Relaxed structures: MgSiN2

In MgSiN2, one Si atom in 8 was replaced by B, V or Sn. All runs used one cell of 32 atoms, in which the atoms and the lattice relaxed.

MgSiN2 (Pna21), relaxed in r2SCAN:
{"group": "Pna2_1", "cell": {"a": 5.272, "b": 6.453, "c": 4.985}, "sites": [["Mg", "4a", 0.0846, 0.1228, 0.0006], ["N", "4a", 0.0484, 0.5953, 0.36], ["N", "4a", 0.1094, 0.1557, 0.4235], ["Si", "4a", 0.0701, 0.6254, 0.013]]}

B substituting for Si in MgSiN2 (Pna21), 1 in 8, spin-polarized, relaxed in r2SCAN:
32
Lattice="-5.2451 -0.0078 -4.9488 5.2334 -0.0061 -4.9363 -0.0069 -6.4304 -4.9516" pbc="T T T"
N 0.56 -5.448 -12.761
Si -0.392 -4.046 -12.338
N -2.84 -5.838 -10.571
N 2.341 -5.809 -10.566
N -0.274 -3.834 -10.617
Mg 0.418 -5.655 -9.873
Mg -2.211 -4.002 -9.878
Mg 3.083 -3.974 -9.906
Si 0.346 -2.413 -9.854
N 0.242 -2.593 -8.132
N -2.345 -0.608 -8.095
N 0.566 -5.423 -7.759
N -2.044 -4.225 -7.781
N 3.168 -4.197 -7.803
Mg -3.07 -2.424 -7.477
Si -2.991 -5.632 -7.352
Mg -0.432 -0.822 -7.356
Si 2.256 -5.621 -7.342
Si -0.361 -3.988 -7.316
Mg 2.123 -2.44 -7.338
N -0.205 -3.729 -5.612
N -3.211 -2.217 -5.373
N 4.628 -1.017 -5.367
N 1.941 -2.227 -5.224
N -0.527 -1.103 -5.226
Mg 0.43 -5.625 -4.992
B 0.341 -2.444 -4.881
Si -2.236 -0.856 -4.87
Si 2.947 -0.819 -4.872
N 0.258 -2.636 -3.313
N -2.379 -0.645 -3.143
Mg -0.426 -0.802 -2.535

B substituting for Si in MgSiN2 (Pna21), 1 in 8, spin-polarized, relaxed in PBEsol:
32
Lattice="-5.2457 -0.0018 -4.9528 5.2394 0.0006 -4.9461 -0.0047 -6.4404 -4.9502" pbc="T T T"
N 0.562 -5.451 -12.774
Si -0.378 -4.025 -12.36
N -2.837 -5.838 -10.573
N 2.348 -5.806 -10.573
N -0.271 -3.835 -10.626
Mg 0.415 -5.657 -9.884
Mg -2.211 -3.992 -9.888
Mg 3.085 -3.969 -9.91
Si 0.351 -2.408 -9.868
N 0.251 -2.589 -8.142
N -2.345 -0.605 -8.105
N 0.563 -5.432 -7.754
N -2.041 -4.222 -7.781
N 3.171 -4.201 -7.812
Mg -3.08 -2.425 -7.485
Si -2.992 -5.637 -7.356
Mg -0.426 -0.814 -7.366
Si 2.263 -5.626 -7.347
Si -0.355 -3.985 -7.326
Mg 2.139 -2.435 -7.348
N -0.197 -3.714 -5.612
N -3.208 -2.218 -5.378
N 4.633 -1.013 -5.374
N 1.936 -2.223 -5.236
N -0.519 -1.111 -5.241
Mg 0.425 -5.64 -4.988
B 0.358 -2.43 -4.865
Si -2.231 -0.854 -4.879
Si 2.947 -0.818 -4.884
N 0.261 -2.632 -3.302
N -2.375 -0.641 -3.148
Mg -0.422 -0.819 -2.535

V substituting for Si in MgSiN2 (Pna21), 1 in 8, spin-polarized, relaxed in r2SCAN:
32
Lattice="-5.3359 0.0047 -5.0092 5.3355 -0.0076 -5.0088 0.0073 -6.4593 -5.0109" pbc="T T T"
N 0.6 -5.447 -12.885
Si -0.368 -4.049 -12.423
N 2.423 -5.861 -10.726
N -2.985 -5.834 -10.73
N -0.251 -3.86 -10.692
Mg 0.479 -5.677 -10.038
Mg -2.187 -4.057 -10.022
Mg 3.118 -4.038 -10
Si 0.378 -2.422 -9.946
N 0.265 -2.618 -8.207
N -2.404 -0.609 -8.22
N 0.603 -5.458 -7.941
N -2.081 -4.242 -7.918
N 3.275 -4.249 -7.884
Si 2.289 -5.653 -7.456
Si -0.379 -4.066 -7.492
Mg -3.106 -2.432 -7.5
Mg 2.227 -2.449 -7.525
Mg -0.463 -0.786 -7.533
Si -3.036 -5.645 -7.448
N -0.313 -3.919 -5.761
N 2.218 -2.254 -5.405
N -3.262 -2.229 -5.378
N 4.783 -0.992 -5.366
N -0.674 -0.932 -5.429
Mg 0.451 -5.653 -4.976
V 0.396 -2.401 -4.972
Si -2.347 -0.787 -4.948
Si 3.086 -0.808 -4.944
N -2.421 -0.607 -3.21
N 0.263 -2.594 -3.117
Mg -0.466 -0.769 -2.483

V substituting for Si in MgSiN2 (Pna21), 1 in 8, spin-polarized, relaxed in PBEsol:
32
Lattice="-5.3388 0.0046 -5.0153 5.3395 -0.0077 -5.0159 0.0078 -6.4726 -5.0176" pbc="T T T"
N 0.598 -5.462 -12.903
Si -0.369 -4.059 -12.441
N 2.427 -5.868 -10.738
N -2.985 -5.844 -10.742
N -0.251 -3.872 -10.706
Mg 0.48 -5.692 -10.049
Mg -2.191 -4.065 -10.032
Mg 3.123 -4.041 -10.013
Si 0.379 -2.427 -9.965
N 0.266 -2.62 -8.221
N -2.401 -0.611 -8.229
N 0.602 -5.47 -7.953
N 3.274 -4.254 -7.897
N -2.084 -4.249 -7.928
Si -3.038 -5.656 -7.457
Si 2.292 -5.664 -7.467
Si -0.378 -4.072 -7.505
Mg 2.227 -2.455 -7.527
Mg -3.105 -2.436 -7.513
Mg -0.458 -0.791 -7.534
N -0.304 -3.918 -5.769
N 2.214 -2.26 -5.406
N -3.262 -2.236 -5.392
N 4.788 -0.993 -5.381
N -0.669 -0.941 -5.427
Mg 0.448 -5.664 -4.982
V 0.397 -2.406 -4.975
Si -2.349 -0.791 -4.954
Si 3.089 -0.809 -4.951
N -2.425 -0.612 -3.212
N 0.262 -2.6 -3.129
Mg -0.464 -0.77 -2.49

Sn substituting for Si in MgSiN2 (Pna21), 1 in 8, relaxed in r2SCAN:
32
Lattice="-5.3576 0.0021 -5.0463 5.3576 -0.0037 -5.0462 0.0035 -6.4978 -5.0473" pbc="T T T"
N 0.606 -5.453 -12.985
Si -0.368 -4.067 -12.481
N -3.029 -5.865 -10.829
N 2.42 -5.921 -10.827
N -0.24 -3.881 -10.747
Mg 0.477 -5.692 -10.114
Mg -2.179 -4.093 -10.107
Mg 3.099 -4.114 -10.066
Si 0.385 -2.443 -9.986
N 0.265 -2.646 -8.237
N 0.599 -5.494 -8.024
N -2.102 -4.268 -7.995
N 3.301 -4.3 -7.94
Si -0.398 -4.115 -7.552
Mg 2.278 -2.458 -7.646
Mg -0.486 -0.759 -7.649
Si -3.052 -5.675 -7.515
Si 2.28 -5.693 -7.523
Mg -3.107 -2.449 -7.486
N -0.39 -4.066 -5.825
N -0.719 -0.807 -5.566
N 2.341 -2.272 -5.547
N -3.259 -2.244 -5.362
N 4.824 -0.989 -5.346
Mg 0.458 -5.701 -4.992
Sn 0.389 -2.41 -5.016
Si -2.357 -0.756 -4.997
Si 3.108 -0.819 -4.989
N -2.415 -0.584 -3.256
N 2.902 -0.629 -3.257
N 0.26 -2.581 -3.001
Mg -0.478 -0.748 -2.426
